Computed properties of La2MnCoSi2 (P-4m2)

The starting structure is that of LaMnSi (P4/nmm), with 1/2 of the Mn replaced by Co in one ordered arrangement.

How was it computed?
We optimised the atoms and lattice with plane-wave PBE in Quantum ESPRESSO, keeping the symmetry. We then ran LDA (GPAW) on the result. For comparison we relaxed it with the machine-learned potential SevenNet-0.

Computing times, on virtual CPUs of a shared server
Method | k-points | One run
PBE (Quantum ESPRESSO) | 9×9×5 | 5.2 min on 8 CPUs
LDA (GPAW) | 9×9×5 | not given
SevenNet-0 | n/a | under 1 s on 1 CPU
One run is the wall time to compute the 6-atom cell from scratch, at fixed geometry with those k-points, plus any analysis of its bands, orbitals and charges, which differs between methods.

The density of states is a broadened average over interpolated bands, and can be 20% or more from the value at the Fermi level itself. The formation energy's elemental references include antiferromagnetic fcc Mn. The spins were started parallel, and another order may lie lower. The k-mesh alone can make changes of about 3% in the density of states, so its trend here is hardly resolved.

Where are the atoms?
The crystal is tetragonal (P-4m2). Its primitive cell in extended XYZ format, in Å:
6
Lattice="-4.0978 0 0 0 -4.0978 0 0 0 7.2708" pbc="T T T"
Si 0 -2.049 6.113
Si -2.049 0 1.158
Mn -2.049 -2.049 0
Co 0 0 0
La 0 -2.049 2.252
La -2.049 0 5.019

What is known of its stability?
At 0 K, SevenNet-0 finds no imaginary vibration in a supercell of 24 atoms.

What does the calculation predict?
Property | PBE | SevenNet-0 | LDA
Formation energy (eV/atom) | −0.574 | −0.619 | n/a
Spin moment per atom (μB) | 0.15 | n/a | 0.00
Volume per atom (Å³) | 20.35 | 20.47 | n/a
Bulk modulus (GPa) | n/a | 66 | n/a
Density of states at E_F (states/eV per atom) | 0.90 | n/a | 0.99

It has no band gap in PBE, and the states at the Fermi level are mainly Mn d and La d. r2SCAN in the program GPAW has no result, as it didn't converge within the allowed steps.